Relaxed structures: Co2NiCuAl4

In Co2NiCuAl4, every Cu atom was replaced by Ru, Ag, Ir or Pt. Each began in the structure of Co2NiCuAl4, and the atoms and the lattice relaxed within its symmetry.

Co2NiCuAl4 (Pmm2), relaxed in HSE06:
{"group": "Pmm2", "cell": {"a": 2.814, "b": 4.07, "c": 8.199}, "sites": [["Al", "1c", 0.5, 0, 0.2613], ["Al", "1c", 0.5, 0, 0.741], ["Al", "1d", 0.5, 0.5, 0.0012], ["Al", "1d", 0.5, 0.5, 0.4964], ["Co", "1a", 0, 0, 0.4984], ["Co", "1b", 0, 0.5, 0.2523], ["Cu", "1a", 0, 0, 0.007], ["Ni", "1b", 0, 0.5, 0.7423]]}

Co2NiCuAl4 (Pmm2), relaxed in HISS:
{"group": "Pmm2", "cell": {"a": 2.806, "b": 4.044, "c": 8.156}, "sites": [["Al", "1c", 0.5, 0, 0.2619], ["Al", "1c", 0.5, 0, 0.7406], ["Al", "1d", 0.5, 0.5, 0.0012], ["Al", "1d", 0.5, 0.5, 0.4961], ["Co", "1a", 0, 0, 0.498], ["Co", "1b", 0, 0.5, 0.2527], ["Cu", "1a", 0, 0, 0.0083], ["Ni", "1b", 0, 0.5, 0.7411]]}

Co2NiRuAl4 (Pmm2), spin-polarized, relaxed in r2SCAN:
{"group": "Pmm2", "cell": {"a": 2.958, "b": 4.02, "c": 8.043}, "sites": [["Al", "1c", 0.5, 0, 0.2553], ["Al", "1c", 0.5, 0, 0.7437], ["Al", "1d", 0.5, 0.5, 0.0059], ["Al", "1d", 0.5, 0.5, 0.4961], ["Co", "1a", 0, 0, 0.5027], ["Co", "1b", 0, 0.5, 0.2571], ["Ni", "1b", 0, 0.5, 0.7427], ["Ru", "1a", 0, 0, 0.9965]]}

Co2NiRuAl4 (Pmm2), spin-polarized, relaxed in HISS (doubtful):
{"group": "Pmm2", "cell": {"a": 2.933, "b": 4.077, "c": 8.219}, "sites": [["Al", "1c", 0.5, 0, 0.2494], ["Al", "1c", 0.5, 0, 0.7497], ["Al", "1d", 0.5, 0.5, 0.0021], ["Al", "1d", 0.5, 0.5, 0.4979], ["Co", "1a", 0, 0, 0.5083], ["Co", "1b", 0, 0.5, 0.2509], ["Ni", "1b", 0, 0.5, 0.7472], ["Ru", "1a", 0, 0, 0.9945]]}

Co2NiAgAl4 (Pmm2), spin-polarized, relaxed in r2SCAN (doubtful):
{"group": "Pmm2", "cell": {"a": 2.959, "b": 4.147, "c": 8.293}, "sites": [["Ag", "1a", 0, 0, 0.9996], ["Al", "1c", 0.5, 0, 0.2725], ["Al", "1c", 0.5, 0, 0.7289], ["Al", "1d", 0.5, 0.5, 0.0034], ["Al", "1d", 0.5, 0.5, 0.4966], ["Co", "1a", 0, 0, 0.5023], ["Co", "1b", 0, 0.5, 0.25], ["Ni", "1b", 0, 0.5, 0.7468]]}

Co2NiAgAl4 (Pmm2), spin-polarized, relaxed in HISS (doubtful):
{"group": "Pmm2", "cell": {"a": 3.012, "b": 4.149, "c": 8.3}, "sites": [["Ag", "1a", 0, 0, 0.9959], ["Al", "1c", 0.5, 0, 0.2745], ["Al", "1c", 0.5, 0, 0.7295], ["Al", "1d", 0.5, 0.5, 0.499], ["Al", "1d", 0.5, 0.5, 0.9985], ["Co", "1a", 0, 0, 0.5044], ["Co", "1b", 0, 0.5, 0.2464], ["Ni", "1b", 0, 0.5, 0.7518]]}

Co2NiIrAl4 (Pmm2), spin-polarized, relaxed in r2SCAN (doubtful):
{"group": "Pmm2", "cell": {"a": 2.901, "b": 4.094, "c": 8.176}, "sites": [["Al", "1c", 0.5, 0, 0.2603], ["Al", "1c", 0.5, 0, 0.7392], ["Al", "1d", 0.5, 0.5, 0.006], ["Al", "1d", 0.5, 0.5, 0.4954], ["Co", "1a", 0, 0, 0.5023], ["Co", "1b", 0, 0.5, 0.2511], ["Ir", "1a", 0, 0, 0.9967], ["Ni", "1b", 0, 0.5, 0.7489]]}

Co2NiIrAl4 (Pmm2), spin-polarized, relaxed in HISS (doubtful):
{"group": "Pmm2", "cell": {"a": 2.896, "b": 4.107, "c": 8.233}, "sites": [["Al", "1c", 0.5, 0, 0.2578], ["Al", "1c", 0.5, 0, 0.7429], ["Al", "1d", 0.5, 0.5, 0.0045], ["Al", "1d", 0.5, 0.5, 0.4946], ["Co", "1a", 0, 0, 0.5069], ["Co", "1b", 0, 0.5, 0.248], ["Ir", "1a", 0, 0, 0.9946], ["Ni", "1b", 0, 0.5, 0.7508]]}

Co2NiPtAl4 (Pmm2), spin-polarized, relaxed in r2SCAN (doubtful):
{"group": "Pmm2", "cell": {"a": 2.999, "b": 4.068, "c": 8.131}, "sites": [["Al", "1c", 0.5, 0, 0.2648], ["Al", "1c", 0.5, 0, 0.7358], ["Al", "1d", 0.5, 0.5, 0.0045], ["Al", "1d", 0.5, 0.5, 0.4964], ["Co", "1a", 0, 0, 0.503], ["Co", "1b", 0, 0.5, 0.2487], ["Ni", "1b", 0, 0.5, 0.7506], ["Pt", "1a", 0, 0, 0.9962]]}

Co2NiPtAl4 (Pmm2), spin-polarized, relaxed in HSE06 (doubtful):
{"group": "Pmm2", "cell": {"a": 3.012, "b": 4.074, "c": 8.154}, "sites": [["Al", "1c", 0.5, 0, 0.2657], ["Al", "1c", 0.5, 0, 0.7366], ["Al", "1d", 0.5, 0.5, 0.0043], ["Al", "1d", 0.5, 0.5, 0.4948], ["Co", "1a", 0, 0, 0.505], ["Co", "1b", 0, 0.5, 0.2473], ["Ni", "1b", 0, 0.5, 0.7516], ["Pt", "1a", 0, 0, 0.9948]]}

Co2NiPtAl4 (Pmm2), spin-polarized, relaxed in HISS (doubtful):
{"group": "Pmm2", "cell": {"a": 3.001, "b": 4.074, "c": 8.167}, "sites": [["Al", "1c", 0.5, 0, 0.2645], ["Al", "1c", 0.5, 0, 0.7379], ["Al", "1d", 0.5, 0.5, 0.0029], ["Al", "1d", 0.5, 0.5, 0.4959], ["Co", "1a", 0, 0, 0.5059], ["Co", "1b", 0, 0.5, 0.2466], ["Ni", "1b", 0, 0.5, 0.752], ["Pt", "1a", 0, 0, 0.9943]]}

Co2NiAgAl4 (Pmm2), held on the lattice of Co2NiCuAl4, relaxed in PBEsol:
{"group": "Pmm2", "cell": {"a": 2.833, "b": 4.063, "c": 8.165}, "sites": [["Ag", "1a", 0, 0, 0.0015], ["Al", "1c", 0.5, 0, 0.2699], ["Al", "1c", 0.5, 0, 0.7304], ["Al", "1d", 0.5, 0.5, 0.0025], ["Al", "1d", 0.5, 0.5, 0.4978], ["Co", "1a", 0, 0, 0.4997], ["Co", "1b", 0, 0.5, 0.2536], ["Ni", "1b", 0, 0.5, 0.7445]]}

Co2NiAgAl4 (Pmm2), held on the lattice of Co2NiCuAl4, relaxed in r2SCAN:
{"group": "Pmm2", "cell": {"a": 2.83, "b": 4.068, "c": 8.172}, "sites": [["Ag", "1a", 0, 0, 0.0026], ["Al", "1c", 0.5, 0, 0.2702], ["Al", "1c", 0.5, 0, 0.7307], ["Al", "1d", 0.5, 0.5, 0.0015], ["Al", "1d", 0.5, 0.5, 0.498], ["Co", "1a", 0, 0, 0.4994], ["Co", "1b", 0, 0.5, 0.2542], ["Ni", "1b", 0, 0.5, 0.7434]]}

Co2NiAgAl4 (Pmm2), held on the lattice of Co2NiCuAl4, relaxed in HISS:
{"group": "Pmm2", "cell": {"a": 2.806, "b": 4.044, "c": 8.156}, "sites": [["Ag", "1a", 0, 0, 0.0091], ["Al", "1c", 0.5, 0, 0.2729], ["Al", "1c", 0.5, 0, 0.7306], ["Al", "1d", 0.5, 0.5, 0.497], ["Al", "1d", 0.5, 0.5, 0.9978], ["Co", "1a", 0, 0, 0.4982], ["Co", "1b", 0, 0.5, 0.2563], ["Ni", "1b", 0, 0.5, 0.7381]]}
